Relaxed structures: ScIn3N4

The amount of C in ScIn3N4 was varied, by putting it in place of one N atom (next to 4 In and 2 Sc) in cells of 32, 16 and 8 atoms. In each cell the atoms and the lattice relaxed.

C substituting for N (next to 4 In and 2 Sc) in ScIn3N4 (Pm-3m), 6.25% C, relaxed in PBEsol (GPAW):
{"group": "I4/mmm", "cell": {"a": 9.196, "c": 9.282}, "sites": [["C", "2b", 0, 0, 0.5], ["In", "8f", 0.25, 0.25, 0.25], ["In", "8i", 0, 0.2499, 0], ["In", "8j", 0, 0.2483, 0.5], ["N", "2a", 0, 0, 0], ["N", "4c", 0, 0.5, 0], ["N", "8h", 0.2485, 0.2485, 0], ["N", "16n", 0, 0.2516, 0.248], ["Sc", "4d", 0, 0.5, 0.25], ["Sc", "4e", 0, 0, 0.2495]]}

C substituting for N (next to 4 In and 2 Sc) in ScIn3N4 (Pm-3m), 12.5% C, relaxed in PBEsol (GPAW):
{"group": "I4/mmm", "cell": {"a": 6.503, "c": 9.334}, "sites": [["C", "2a", 0, 0, 0], ["In", "4d", 0, 0.5, 0.25], ["In", "8h", 0.2486, 0.2486, 0], ["N", "2b", 0, 0, 0.5], ["N", "4c", 0, 0.5, 0], ["N", "8f", 0.25, 0.25, 0.25], ["Sc", "4e", 0, 0, 0.2505]]}

C substituting for N (next to 4 In and 2 Sc) in ScIn3N4 (Pm-3m), 25% C, relaxed in PBEsol (GPAW):
8
Lattice="4.6029 0 0 0 4.6029 0 0 0 4.7" pbc="T T T"
Sc 0 0 0
N 2.301 0 0
N 0 2.301 0
In 2.301 2.301 0
C 0 0 2.35
In 2.301 0 2.35
In 0 2.301 2.35
N 2.301 2.301 2.35
